Relaxed structures: MgGeN2

The amount of Ga in strained MgGeN2 was varied, by putting it in place of one Ge atom in cells of 36 and 16 atoms. In each cell the atoms and the lattice normal to the strained plane relaxed.

Ga substituting for Ge in MgGeN2 (P3m1), under +1.6% of biaxial strain in the (0001) plane (on the ordered crystal's own axes), 11.1% Ga, spin-polarized, relaxed in PBEsol (VASP):
{"group": "R3m", "cell": {"a": 9.781, "c": 16.02}, "sites": [["Ga", "3a", 0, 0, 0.8275], ["Ge", "3a", 0, 0, 0.1578], ["Ge", "3a", 0, 0, 0.4919], ["Ge", "18c", 0.0003, 0.3361, 0.1589], ["Mg", "9b", 0.2217, 0.4434, 0.6705], ["Mg", "9b", 0.2217, 0.1109, 0.3372], ["Mg", "9b", 0.222, 0.4441, 0.3362], ["N", "3a", 0, 0, 0.0472], ["N", "3a", 0, 0, 0.3813], ["N", "3a", 0, 0, 0.7118], ["N", "9b", 0.2178, 0.4355, 0.5376], ["N", "9b", 0.2219, 0.4438, 0.8697], ["N", "9b", 0.222, 0.4439, 0.2025], ["N", "18c", 0.0002, 0.3334, 0.3813]]}

Ga substituting for Ge in MgGeN2 (P3m1), under +1.6% of biaxial strain in the (0001) plane (on the ordered crystal's own axes), 25% Ga, relaxed in PBEsol (VASP):
16
Lattice="-3.2604 -0.0019 -5.358 3.2604 -0.0019 -5.358 3.2604 -5.6472 -0.002" pbc="T T T"
N 1.671 -4.68 -8.623
N 0 -1.89 -8.611
Ge 3.26 -5.615 -7.936
Ge 1.661 -2.842 -7.933
N 3.26 -5.648 -6.139
N 1.634 -2.824 -6.142
Mg 1.627 -4.703 -5.387
Mg 4.893 -4.703 -5.387
Mg 0 -1.891 -5.416
Mg 3.26 -1.89 -5.39
N 1.589 -4.678 -3.265
N 0 -1.936 -3.281
Ge 1.6 -2.84 -2.575
Ga 0 -0.003 -2.58
N 1.626 -2.823 -0.784
N 0 -0.006 -0.722
